Relaxed structures: Ta4C3Si

In Ta4C3Si, every Ta atom was replaced by Ti, Zr or Hf. Each began in the structure of Ta4C3Si, and the atoms and the lattice relaxed within its symmetry.

Hf4C3Si (P63/mmc), relaxed in PBEsol:
{"group": "P6_3/mmc", "cell": {"a": 3.27, "c": 23.725}, "sites": [["C", "2a", 0, 0, 0], ["C", "4f", "1/3", "2/3", 0.6136], ["Hf", "4e", 0, 0, 0.1634], ["Hf", "4f", "1/3", "2/3", 0.0544], ["Si", "2c", "1/3", "2/3", 0.25]]}

Hf4C3Si (P63/mmc), held on the lattice of Ta4C3Si, relaxed in r2SCAN:
{"group": "P6_3/mmc", "cell": {"a": 3.184, "c": 22.584}, "sites": [["C", "2a", 0, 0, 0], ["C", "4f", "1/3", "2/3", 0.615], ["Hf", "4e", 0, 0, 0.1665], ["Hf", "4f", "1/3", "2/3", 0.0555], ["Si", "2c", "1/3", "2/3", 0.25]]}

Hf4C3Si (P63/mmc), held on the lattice of Ta4C3Si, relaxed in PBEsol:
{"group": "P6_3/mmc", "cell": {"a": 3.159, "c": 22.627}, "sites": [["C", "2a", 0, 0, 0], ["C", "4f", "1/3", "2/3", 0.6145], ["Hf", "4e", 0, 0, 0.166], ["Hf", "4f", "1/3", "2/3", 0.0554], ["Si", "2c", "1/3", "2/3", 0.25]]}
